Crystal record: Ru4Al9In3 (P2/m)

This crystal was modelled from RuIn3 (P-4n2) by replacing 75% of the In by Al in an ordered pattern.

Method
The geometry is from r2SCAN (our DFT code, 500 eV cutoff) under symmetry constraints. Values from PBEsol (our DFT code) and the machine-learned potential PET-OMAD-S follow a separate relaxation.

Computing times, on virtual CPUs of a shared AMD EPYC server
Method | k-points | One run
r2SCAN (our DFT code) | 4×4×4 | 73 s on 1 CPU
PBEsol (our DFT code) | 4×4×4 | 37 s on 1 CPU
HSE06 (VASP) | 2×2×2 | not given
PET-OMAD-S | n/a | under 1 s on 1 CPU
PBEsol+DMFT (w2dynamics) | 6×6×6 | not given
One run is the wall time to compute the 16-atom cell from scratch, at fixed geometry with those k-points, plus any analysis of its bands, orbitals and charges, which differs between methods. DMFT's k-points and times are for primitive cells, which can have fewer atoms, and one run covers its bands and all the iterations of its loop.

Properties
Formation energy (eV/atom): r2SCAN gives −0.421, PBEsol gives −0.354, PET-OMAD-S gives −0.347
Volume per atom (Å³): r2SCAN gives 18.30, PBEsol gives 18.11, PET-OMAD-S gives 18.14
Bulk modulus (GPa): PBEsol gives 113, PET-OMAD-S gives 109
Shear modulus (GPa): PBEsol gives 66, PET-OMAD-S gives 63
Debye temperature from elasticity (K): PBEsol gives 429, PET-OMAD-S gives 420

It has no band gap in r2SCAN. Dynamical mean-field theory (PBEsol+DMFT in w2dynamics; U = 4.7 eV and J = 0.62 eV on Ru d) describes the paramagnet at 600 K. Such results depend on U and J. The paramagnet is a Fermi liquid. It has a mass enhancement of 1.1 and no large unscreened d moment.

Stability
At 0 K, r2SCAN finds no imaginary vibration at the zone centre.

Structure
The crystal is monoclinic (P2/m). Its primitive cell in POSCAR format:
Ru4Al9In3
1.0
6.7429 -0.0751 0
-0.0751 6.8367 0
0 0 6.3521
Ru In Al
4 3 9
Direct
0.1654 0.3535 0.25
0.3442 0.8467 0.75
0.8346 0.6465 0.25
0.6558 0.1533 0.75
0 0 0.25
0 0 0.75
0.5 0.5 0.75
0.5 0.5 0.25
0.1529 0.6497 0.4858
0.6418 0.8469 0.5076
0.8471 0.3503 0.4858
0.3582 0.1531 0.5076
0.3582 0.1531 0.9924
0.8471 0.3503 0.0142
0.6418 0.8469 0.9924
0.1529 0.6497 0.0142